Relaxed structures: HgTe

In HgTe, a fraction x of the Te atoms was replaced by S. Every composition used one cell of 8 atoms with 4 of these sites, and the atoms and the lattice relaxed.

Hg4Te3S (P-43m), relaxed in PBE (GPAW):
{"group": "P-43m", "cell": {"a": 6.487}, "sites": [["Hg", "4e", 0.2368, 0.2368, 0.7632], ["S", "1a", 0, 0, 0], ["Te", "3c", 0, 0.5, 0.5]]}

Hg4Te3S (P-43m), relaxed in LDA (CP2K):
{"group": "P-43m", "cell": {"a": 6.314}, "sites": [["Hg", "4e", 0.2353, 0.2353, 0.7647], ["S", "1a", 0, 0, 0], ["Te", "3c", 0, 0.5, 0.5]]}

Hg4TeS3 (P-43m), relaxed in PBE (GPAW):
{"group": "P-43m", "cell": {"a": 6.167}, "sites": [["Hg", "4e", 0.2374, 0.2374, 0.2374], ["S", "3d", 0, 0, 0.5], ["Te", "1b", 0.5, 0.5, 0.5]]}

Hg4TeS3 (P-43m), relaxed in LDA (CP2K):
{"group": "P-43m", "cell": {"a": 5.992}, "sites": [["Hg", "4e", 0.2358, 0.2358, 0.2358], ["S", "3d", 0, 0, 0.5], ["Te", "1b", 0.5, 0.5, 0.5]]}
